Trigonal MgCd2SnO4 from first principles

This crystal was built from MgCd2ZnO4 (P3m1; itself made from ZnO by substitution) by replacing Zn by Sn.

We optimised the atoms and lattice with plane-wave PBE, keeping the symmetry. For comparison we relaxed it with the machine-learned potential MACE-MPA-0.

Computing times, on virtual CPUs of a shared Intel Xeon (Granite Rapids) server
Method | k-points | One run
PBE | 13×13×4 | 2 min on 1 CPU
r2SCAN | 13×13×4 | 3.4 min on 1 CPU
HSE06 | 7×7×2 | 92 s on 4 CPUs
MACE-MPA-0 | n/a | under 1 s on 1 CPU
One run is the wall time to compute the 8-atom cell from scratch, at fixed geometry with those k-points, plus any analysis of its bands, orbitals and charges, which differs between methods.

A machine-learned potential finds that this structure, once disturbed, distorts and gains at least 21 meV per atom. The density of states is a broadened average over interpolated bands, and can be 20% or more from the value at the Fermi level itself.

The crystal is trigonal (P3m1). Its primitive cell in fractional coordinates:
a, b, c = 3.555, 3.555, 11.961 Å; α, β, γ = 90°, 90°, 120°
O 0 0 0.4578
O 0.6667 0.3333 0.1686
O 0 0 0.9152
O 0.6667 0.3333 0.7106
Mg 0 0 0.7494
Sn 0 0 0.2571
Cd 0.6667 0.3333 0.9787
Cd 0.6667 0.3333 0.5232

At 0 K, MACE-MPA-0 finds it unstable against strain.

Property | Method and value
Formation energy (eV/atom) | PBE gives −1.328
Volume per atom (Å³) | PBE gives 16.37, MACE-MPA-0 gives 15.99
Density of states at E_F (states/eV per atom) | PBE gives 0.07

It has no band gap in PBE, and the states at the Fermi level are mainly O p and Sn s.